Computed properties of GaAlSb2 (Pca21)

The starting structure is that of AlAs (Pa-3), with As replaced by Sb and half of the Al replaced by Ga in one ordered arrangement.

How was it computed?
The geometry is from r2SCAN (our DFT code, 500 eV cutoff) under symmetry constraints. Values from PBEsol (our DFT code) follow a separate relaxation.

Computing times, on virtual CPUs of a shared AMD EPYC server
Method | k-points | One run
r2SCAN (our DFT code) | 4×4×4 | 2.3 min on 1 CPU
r2SCAN (GPAW) | 4×4×4 | not given
PBEsol (our DFT code) | 4×4×4 | 88 s on 1 CPU
TPSS (VASP) | 4×4×4 | not given
MVS (VASP) | 4×4×4 | not given
HSE06 (our DFT code) | 2×2×2 | 56 s on 2 CPUs
One run is the wall time to compute the 16-atom cell from scratch, at fixed geometry with those k-points, plus any analysis of its bands, orbitals and charges, which differs between methods. Semilocal runs correct the energies, forces and stresses of HSE06 (our DFT code) for a coarse k-mesh, and a single run's time leaves them out.

The hardness isn't simulated, but is estimated as 0.151 times the shear modulus, by Teter's empirical rule. In tests on known covalent crystals, that was typically within 20% of the measured hardness, and at times 50% off. It leaves out the hardening of real samples by alloying, dopants and other defects.

Where are the atoms?
The crystal is orthorhombic (Pca21). Its primitive cell in extended XYZ format, in Å:
16
Lattice="7.5375 0 0 0 7.5383 0 0 0 7.5327" pbc="T T T"
Al 1.181 3.065 1.176
Al 6.357 4.473 4.943
Al 2.588 3.065 4.943
Al 4.95 4.473 1.176
Ga 4.948 0.702 2.583
Ga 2.59 6.837 6.35
Ga 6.359 0.702 6.35
Ga 1.179 6.837 2.583
Sb 6.47 6.729 1.071
Sb 2.701 4.594 2.701
Sb 1.068 0.809 4.838
Sb 4.837 2.944 6.468
Sb 1.068 4.594 6.468
Sb 4.837 6.729 4.838
Sb 6.469 2.944 2.701
Sb 2.701 0.809 1.071

What does the calculation predict?
Property | Method and value
Formation energy (eV/atom) | r2SCAN gives −0.119, PBEsol gives −0.034
Volume per atom (Å³) | r2SCAN gives 26.75, PBEsol gives 26.19
Bulk modulus (GPa) | PBEsol gives 52
Vickers hardness estimate (GPa) | PBEsol gives 4.5

It has no band gap in r2SCAN. MVS in the program VASP disagrees on the band gap, giving 0.54 eV.

What is known of its stability?
At 0 K, PBEsol finds no imaginary vibration at the zone centre.